Relaxed structures: Y3PdCu2

One point defect at a time was put into Y3PdCu2: Cu vacancy; Y vacancy (next to 4 Cu and 4 Pd). The perfect cell has 24 atoms. Its lattice was held, and the atoms relaxed.

A neutral Cu vacancy in Y3PdCu2 (P4/mmm), 24-atom cell, relaxed in r2SCAN:
{"group": "I4mm", "cell": {"a": 6.947, "c": 20.904}, "sites": [["Cu", "2a", 0, 0, 0.1657], ["Cu", "2a", 0, 0, 0.6672], ["Cu", "2a", 0, 0, 0.834], ["Cu", "4b", 0, 0.5, 0.1678], ["Cu", "4b", 0, 0.5, 0.3328], ["Pd", "2a", 0, 0, 0.5021], ["Pd", "2a", 0, 0, 0.9985], ["Pd", "4b", 0, 0.5, 0.4994], ["Y", "8c", 0.249, 0.249, 0.7503], ["Y", "8c", 0.2495, 0.2495, 0.4156], ["Y", "8c", 0.25, 0.25, 0.084]]}

A neutral Cu vacancy in Y3PdCu2 (P4/mmm), 24-atom cell, relaxed in PBEsol:
{"group": "I4mm", "cell": {"a": 6.877, "c": 20.659}, "sites": [["Cu", "2a", 0, 0, 0.1658], ["Cu", "2a", 0, 0, 0.6678], ["Cu", "2a", 0, 0, 0.8338], ["Cu", "4b", 0, 0.5, 0.168], ["Cu", "4b", 0, 0.5, 0.3326], ["Pd", "2a", 0, 0, 0.5024], ["Pd", "2a", 0, 0, 0.9981], ["Pd", "4b", 0, 0.5, 0.4993], ["Y", "8c", 0.2492, 0.2492, 0.7503], ["Y", "8c", 0.2494, 0.2494, 0.4158], ["Y", "8c", 0.2499, 0.2499, 0.0839]]}

A neutral Y vacancy (next to 4 Cu and 4 Pd) in Y3PdCu2 (P4/mmm), 24-atom cell, relaxed in r2SCAN:
{"group": "I4mm", "cell": {"a": 6.947, "c": 20.904}, "sites": [["Cu", "8c", 0.2035, 0.2035, 0.4032], ["Cu", "8c", 0.2147, 0.2147, 0.5814], ["Pd", "8c", 0.2177, 0.2177, 0.7591], ["Y", "2a", 0, 0, 0.0508], ["Y", "2a", 0, 0, 0.2943], ["Y", "2a", 0, 0, 0.4947], ["Y", "2a", 0, 0, 0.6701], ["Y", "2a", 0, 0, 0.8624], ["Y", "4b", 0, 0.5, 0.1651], ["Y", "4b", 0, 0.5, 0.3328], ["Y", "4b", 0, 0.5, 0.4956]]}

A neutral Y vacancy (next to 4 Cu and 4 Pd) in Y3PdCu2 (P4/mmm), 24-atom cell, relaxed in PBEsol:
{"group": "I4mm", "cell": {"a": 6.877, "c": 20.659}, "sites": [["Cu", "8c", 0.204, 0.204, 0.4031], ["Cu", "8c", 0.216, 0.216, 0.5814], ["Pd", "8c", 0.2168, 0.2168, 0.7592], ["Y", "2a", 0, 0, 0.0499], ["Y", "2a", 0, 0, 0.2931], ["Y", "2a", 0, 0, 0.495], ["Y", "2a", 0, 0, 0.6696], ["Y", "2a", 0, 0, 0.8623], ["Y", "4b", 0, 0.5, 0.166], ["Y", "4b", 0, 0.5, 0.3329], ["Y", "4b", 0, 0.5, 0.4955]]}
